Crystal record: Y3Au3Ag3In2Ga (Imm2)

This crystal was modelled from YAuAgIn (F-43m) by replacing 33.3% of the In by Ga in an ordered pattern.

How was it computed?
We optimised the atoms and lattice with plane-wave PBEsol, keeping the symmetry. For comparison we relaxed it with the hybrid HSE06 and the machine-learned potential SevenNet-l3i5.

Computing times, on virtual CPUs of a shared AMD EPYC server
Method | k-points | One run
PBEsol | 7×7×7 | 2.6 min on 1 CPU
r2SCAN | 7×7×7 | 72 s on 2 CPUs
HSE06 | 7×7×7 | 78 s on 16 CPUs
SevenNet-l3i5 | n/a | under 1 s on 1 CPU
One run is the wall time to compute the 12-atom cell from scratch, at fixed geometry with those k-points, plus any analysis of its bands, orbitals and charges, which differs between methods.

PBEsol: This metal's shear constants change too much with the k-mesh or smearing to give. HSE06 tends to make a metal's bands too wide and its moments too large, so a GGA is often nearer to measurement. The density of states is a broadened average over interpolated bands, and can be 20% or more from the value at the Fermi level itself.

What does the calculation predict?
Property | PBEsol | HSE06 | SevenNet-l3i5
Formation energy (eV/atom) | −0.571 | −0.591 | −0.546
Volume per atom (Å³) | 19.87 | 20.59 | 20.97
Bulk modulus (GPa) | 100 | n/a | n/a
Density of states within 0.4 eV of E_F (states/eV per atom) | 0.37 | 0.30 | n/a

It has no band gap in PBEsol. It has none in HSE06 either.

What is known of its stability?
At 0 K, PBEsol finds no imaginary vibration at the zone centre, though SevenNet-l3i5 finds it unstable, with imaginary vibration at the zone centre (down to 25i cm⁻¹).

Where are the atoms?
The crystal is orthorhombic (Imm2). Its primitive cell in POSCAR format:
Y3Au3Ag3In2Ga
1.0
-3.4293 0 -3.4293
0 -6.7992 0
-6.8286 3.3996 3.3993
Y Ag Ga In Au
3 3 1 2 3
Direct
0 0.0004 0
0.3274 0.6725 0.3452
0.6726 0.3273 0.6548
0.5 0.2689 0
0.8401 0.8975 0.3197
0.1599 0.5777 0.6803
0 0.5003 0
0.3365 0.1635 0.327
0.6635 0.8365 0.673
0.5 0.7316 0
0.8398 0.422 0.3203
0.1601 0.1017 0.6797